Relaxed structures: Ag2HgSn

In Ag2HgSn, every Sn atom was replaced by Si, Ge or Bi. Each began in the structure of Ag2HgSn, and the atoms and the lattice relaxed within its symmetry.

Ag2HgGe (F-43m), held on the lattice of Ag2HgSn, relaxed in PBEsol (VASP):
{"group": "F-43m", "cell": {"a": 6.866}, "sites": [["Ag", "4b", 0, 0, 0.5], ["Ag", "4c", 0.25, 0.25, 0.25], ["Ge", "4a", 0, 0, 0], ["Hg", "4d", 0.25, 0.25, 0.75]]}
